Crystal record: ZrNiAgAl (P-3m1)

This crystal was built from ZrNiAuAl (P-3m1) by replacing Au by Ag.

How was it computed?
r2SCAN: meta-GGA DFT, gave the structure
HSE06: hybrid DFT, relaxed for itself
PBEsol: plane-wave DFT, relaxed for itself

Computing times, on virtual CPUs of a shared AMD EPYC server
Method | k-points | One run
r2SCAN | 10×10×5 | 54 s on 1 CPU
PBEsol | 10×10×5 | 42 s on 1 CPU
r2SCAN+rVV10 | 10×10×5 | 42 s on 1 CPU
HSE06 | 8×8×4 | 38 s on 6 CPUs
HSE12s+SOC | 8×8×4 | 2.3 min on 16 CPUs
PBEsol+DMFT (w2dynamics) | 10×10×6 | not given
One run is the wall time to compute the 8-atom cell from scratch, at fixed geometry with those k-points, plus any analysis of its bands, orbitals and charges, which differs between methods. DMFT's k-points and times are for primitive cells, which can have fewer atoms, and one run covers its bands and all the iterations of its loop.

The properties listed below are for a state with no moment on Ni. The resistivity is only the part that phonons cause in a perfect, ordered crystal, by the Boltzmann equation with harmonic phonons and no thermal expansion. In tests, half of 74 compounds measured 1.1 to 2 times r2SCAN's value, or 1.2 to 2.1 times PBEsol's, in part from their defects. A quarter measured more, carbides often several times as much, and a few about a third less than was computed. The mean over directions is the inverse of the mean conductivity, and is near a polycrystal's value. HSE06 tends to make a metal's bands too wide and its moments too large, so a GGA is often nearer to measurement.

Where are the atoms?
Trigonal, P-3m1 (No. 164), with a = 4.275 Å, c = 8.347 Å
Al 1a (0, 0, 0), 1b (0, 0, 1/2)
Ni 2d (2/3, 1/3, 0.079)
Zr 2d (1/3, 2/3, 0.223)
Ag 2d (2/3, 1/3, 0.406)

What does the calculation predict?
Method | Formation energy (eV/atom) | Volume per atom (Å³) | Resistivity from phonons at 300 K (mean over directions), in μΩ cm | Bulk modulus (GPa)
r2SCAN | −0.383 | 16.51 | 35.6 | n/a
HSE06 | −0.386 | 16.50 | n/a | 133
PBEsol | −0.409 | 16.20 | 36.4 | 140

It has no band gap in r2SCAN, and the states at the Fermi level are mainly Zr d and Ni d. It has none in HSE06 or HSE12s+SOC either. The force field EAM disagrees on the bulk modulus, giving 91 GPa. Dynamical mean-field theory (PBEsol+DMFT in w2dynamics; U = 8.5 eV and J = 0.93 eV on Ni d) describes the paramagnet at 600 K. Such results depend on U and J. The paramagnet is a Fermi liquid. It has a mass enhancement of 1.1 and no large unscreened d moment.

What is known of its stability?
At 0 K, r2SCAN finds no imaginary vibration in a supercell of 256 atoms.